Relaxed structures: In3Al3As2Sb4

One point defect at a time was put into In3Al3As2Sb4: Al vacancy (next to 2 As and 2 Sb); Al vacancy (next to 1 As and 3 Sb). The perfect cell has 36 atoms. Its lattice was held, and the atoms relaxed.

In3Al3As2Sb4 (started in Cm), relaxed in LDA (CP2K):
36
Lattice="-2.002 -4.3368 8.4733 -7.4323 -2.1684 -8.4159 9.4343 -6.5052 -0.0574" pbc="T T T"
Al 2.062 -8.673 -8.344
Sb -3.113 -4.337 -7.302
In -1.481 -6.506 -7.049
As 3.077 -8.674 -6.024
Al -5.067 -4.337 -5.534
Sb -0.567 -6.506 -4.494
In 1.081 -8.674 -4.302
As -3.902 -4.337 -3.281
Al -2.611 -6.505 -2.854
Al -2.611 -2.168 -2.855
Sb 1.967 -8.674 -1.708
Sb -7.468 -6.505 -1.65
Sb 1.967 -4.337 -1.708
In 3.615 -6.505 -1.538
In -5.819 -4.337 -1.481
Sb -1.418 -10.842 -0.412
Sb -1.418 -6.505 -0.412
Sb -1.418 -2.168 -0.412
Al 0.06 -8.673 0.129
Al 0.06 -4.337 0.129
Sb 4.319 -6.505 1.113
Sb -5.115 -4.337 1.171
In 5.952 -8.674 1.367
In -3.483 -6.506 1.424
As 1.075 -8.674 2.449
As 1.075 -4.337 2.449
Al 2.365 -10.842 2.882
Al 2.365 -6.505 2.882
Sb 6.865 -8.674 3.922
Sb -2.569 -6.506 3.979
In -0.921 -8.674 4.171
In -0.921 -4.337 4.171
As 3.53 -10.842 5.135
As 3.53 -6.505 5.135
Al 4.822 -8.674 5.561
In 1.613 -6.505 6.935

A neutral Al vacancy (next to 2 As and 2 Sb) in In3Al3As2Sb4 (Cm), 36-atom cell, relaxed in r2SCAN (our DFT code):
35
Lattice="-2.0319 -4.3828 8.5731 -7.5236 -2.1914 -8.5104 9.5555 -6.5742 -0.0627" pbc="T T T"
Al -7.41 -2.216 -8.296
Sb -3.161 -4.383 -7.369
In -1.447 -6.57 -7.142
As 3.207 -8.743 -6.055
Al -5.132 -4.468 -5.534
Sb -0.562 -6.575 -4.504
In 1.166 -8.767 -4.369
As -3.876 -4.434 -3.392
Al -2.742 -6.587 -2.915
Sb 2.047 -8.766 -1.703
Sb -7.58 -6.555 -1.667
In 3.782 -6.553 -1.693
Sb 1.966 -4.411 -1.725
In -5.771 -4.41 -1.609
Sb -1.404 -10.974 -0.457
Sb -1.307 -2.178 -0.532
Sb -1.505 -6.56 -0.385
Al 0.04 -8.736 0.119
Al 0.051 -4.379 0.181
Sb 4.377 -6.581 1.073
In 6.118 -8.775 1.234
Sb -5.191 -4.383 1.154
In -3.491 -6.568 1.662
As 1.014 -8.722 2.466
As 1.042 -4.446 2.505
Al 2.382 -6.589 2.903
Al 2.409 -10.853 2.964
Sb 6.975 -8.77 3.908
In -1.038 -8.609 4.203
In -1.038 -4.537 4.203
Sb -2.999 -6.576 4.458
As 3.664 -10.893 5.108
As 3.556 -6.587 5.177
Al 4.835 -8.751 5.549
In 1.626 -6.574 7

A neutral Al vacancy (next to 2 As and 2 Sb) in In3Al3As2Sb4 (Cm), 36-atom cell, relaxed in PBEsol (our DFT code) (doubtful: it relaxed to a cell whose proportions differ from the given one's by over 8%):
35
Lattice="-2.0225 -4.3693 8.5432 -7.4864 -2.1846 -8.4802 9.5089 -6.5539 -0.063" pbc="T T T"
Al -7.353 -2.203 -8.284
Sb -3.11 -4.343 -7.334
In -1.425 -6.548 -7.104
As 3.211 -8.721 -6.043
Al -5.107 -4.454 -5.528
Sb -0.512 -6.545 -4.483
In 1.186 -8.762 -4.343
As -3.809 -4.408 -3.394
Al -2.69 -6.582 -2.913
Sb 1.962 -4.381 -1.765
Sb 2.064 -8.755 -1.678
Sb -7.554 -6.534 -1.724
In 3.767 -6.528 -1.711
In -5.711 -4.414 -1.602
Sb -1.385 -10.944 -0.462
Sb -1.293 -2.174 -0.55
Sb -1.472 -6.543 -0.393
Al 0.054 -8.714 0.126
Al 0.079 -4.373 0.163
Sb 4.344 -6.542 1.05
In 6.078 -8.736 1.21
Sb -5.138 -4.403 1.163
In -3.368 -6.547 1.729
As 0.986 -8.686 2.483
As 1.002 -4.437 2.512
Al 2.361 -6.566 2.884
Al 2.397 -10.82 2.95
Sb 6.938 -8.747 3.87
In -1.152 -4.62 4.147
In -1.136 -8.454 4.156
Sb -3.299 -6.56 4.665
As 3.692 -10.89 5.084
As 3.551 -6.566 5.147
Al 4.835 -8.719 5.529
In 1.633 -6.535 6.977

A neutral Al vacancy (next to 2 As and 2 Sb) in In3Al3As2Sb4 (Cm), 36-atom cell, relaxed in LDA (CP2K):
35
Lattice="-2.002 -4.3368 8.4733 -7.4323 -2.1684 -8.4159 9.4343 -6.5052 -0.0574" pbc="T T T"
Al -7.303 -2.187 -8.235
Sb -3.087 -4.312 -7.276
In -1.421 -6.501 -7.045
As 3.18 -8.657 -6.001
Al -5.065 -4.418 -5.487
Sb -0.513 -6.496 -4.449
In 1.167 -8.697 -4.314
As -3.776 -4.371 -3.368
Al -2.664 -6.529 -2.885
Sb 1.951 -4.344 -1.75
Sb 2.04 -8.689 -1.676
Sb -7.488 -6.487 -1.715
In 3.731 -6.487 -1.687
In -5.674 -4.373 -1.589
Sb -1.375 -10.861 -0.455
Sb -1.288 -2.158 -0.535
Sb -1.459 -6.494 -0.383
Al 0.052 -8.65 0.119
Al 0.078 -4.338 0.155
Sb 4.312 -6.491 1.044
Sb -5.098 -4.371 1.148
In 6.022 -8.672 1.211
In -3.349 -6.498 1.714
As 0.981 -8.622 2.46
As 0.998 -4.403 2.487
Al 2.382 -10.745 2.925
Al 2.348 -6.516 2.861
Sb 6.888 -8.688 3.842
In -1.125 -8.4 4.13
In -1.138 -4.586 4.118
Sb -3.273 -6.51 4.622
As 3.667 -10.81 5.045
As 3.533 -6.517 5.108
Al 4.809 -8.656 5.491
In 1.626 -6.487 6.925

A neutral Al vacancy (next to 1 As and 3 Sb) in In3Al3As2Sb4 (Cm), 36-atom cell, relaxed in r2SCAN (our DFT code):
35
Lattice="-2.0319 -4.3828 8.5731 -7.5236 -2.1914 -8.5104 9.5555 -6.5742 -0.0627" pbc="T T T"
Sb -3.256 -4.452 -7.673
In -1.439 -6.485 -7.077
As 3.173 -8.748 -6.102
Al -5.064 -4.368 -5.682
Sb -0.349 -6.379 -4.496
In 1.122 -8.739 -4.356
As -3.886 -4.397 -3.393
Al -2.542 -6.575 -2.99
Al -2.554 -2.206 -2.98
In 3.408 -6.236 -1.92
Sb -7.568 -6.598 -1.756
Sb 2.103 -8.757 -1.737
In -5.802 -4.449 -1.544
Sb -1.408 -10.936 -0.437
Sb -1.414 -6.651 -0.423
Sb -1.448 -2.125 -0.428
Sb 0.373 -4.376 -0.06
Al 0.183 -8.804 0.144
Al -9.415 -6.53 0.185
Sb 4.314 -6.39 0.837
Sb -5.06 -4.484 1.145
In 5.878 -8.67 1.238
In -3.485 -6.755 1.495
As 1.21 -8.776 2.49
As 1.09 -4.388 2.583
Al 2.525 -6.595 2.82
Al 2.516 -10.953 2.858
Sb 6.916 -8.68 3.807
Sb -2.402 -6.84 4.079
In -1.096 -4.384 4.161
In -0.292 -8.797 4.808
As 3.643 -10.951 5.144
As 3.62 -6.564 5.124
Al 4.928 -8.747 5.552
In 1.342 -6.888 6.641

A neutral Al vacancy (next to 1 As and 3 Sb) in In3Al3As2Sb4 (Cm), 36-atom cell, relaxed in PBEsol (our DFT code) (doubtful: it relaxed to a cell whose proportions differ from the given one's by over 8%):
35
Lattice="-2.0225 -4.3693 8.5432 -7.4864 -2.1846 -8.4802 9.5089 -6.5539 -0.063" pbc="T T T"
Sb -3.227 -4.44 -7.64
In -1.402 -6.454 -7.048
As 3.159 -8.722 -6.077
Al -5.043 -4.36 -5.658
Sb -0.353 -6.376 -4.462
In 1.13 -8.723 -4.327
In 1.695 -4.418 -3.749
As -3.871 -4.383 -3.38
Al -2.554 -6.56 -2.966
Al -2.553 -2.199 -2.963
In 3.404 -6.169 -1.887
Sb -7.531 -6.611 -1.769
Sb 2.12 -8.698 -1.719
In -5.781 -4.448 -1.543
Sb -1.389 -10.897 -0.448
Sb -1.393 -6.612 -0.439
Sb -1.432 -2.118 -0.438
Sb 0.414 -4.349 -0.104
Al 0.18 -8.762 0.141
Al -9.366 -6.512 0.183
Sb 4.307 -6.353 0.842
Sb -5.047 -4.469 1.142
In 5.854 -8.648 1.218
In -3.452 -6.724 1.469
As 1.18 -8.743 2.495
As 1.085 -4.374 2.559
Al 2.497 -6.566 2.813
Al 2.486 -10.914 2.854
Sb 6.879 -8.653 3.79
Sb -2.391 -6.839 4.056
In -1.095 -4.385 4.123
As 3.611 -10.909 5.132
As 3.578 -6.554 5.12
Al 4.892 -8.721 5.535
In 1.341 -6.909 6.655

A neutral Al vacancy (next to 1 As and 3 Sb) in In3Al3As2Sb4 (Cm), 36-atom cell, relaxed in LDA (CP2K):
35
Lattice="-2.002 -4.3368 8.4733 -7.4323 -2.1684 -8.4159 9.4343 -6.5052 -0.0574" pbc="T T T"
Sb -3.207 -4.405 -7.584
In -1.407 -6.41 -6.991
As 3.129 -8.657 -6.033
Al -5.003 -4.326 -5.617
Sb -0.349 -6.317 -4.433
In 1.109 -8.651 -4.296
In 1.686 -4.372 -3.7
As -3.837 -4.35 -3.353
Al -2.522 -6.511 -2.944
Al -2.528 -2.18 -2.94
In 3.363 -6.127 -1.865
Sb -7.469 -6.552 -1.755
Sb 2.09 -8.638 -1.709
In -5.739 -4.405 -1.53
Sb -1.385 -10.821 -0.441
Sb -1.388 -6.571 -0.434
Sb -1.422 -2.104 -0.438
Sb 0.416 -4.325 -0.113
Al 0.171 -8.704 0.134
Al -9.299 -6.465 0.167
Sb 4.277 -6.318 0.84
Sb -5.006 -4.435 1.13
In 5.816 -8.591 1.22
In -3.429 -6.674 1.461
As 1.17 -8.679 2.474
As 1.088 -4.344 2.539
Al 2.469 -10.834 2.831
Al 2.486 -6.524 2.789
Sb 6.83 -8.59 3.769
Sb -2.372 -6.777 4.023
In -1.078 -4.349 4.094
As 3.582 -10.829 5.096
As 3.56 -6.505 5.079
Al 4.862 -8.659 5.497
In 1.327 -6.852 6.592
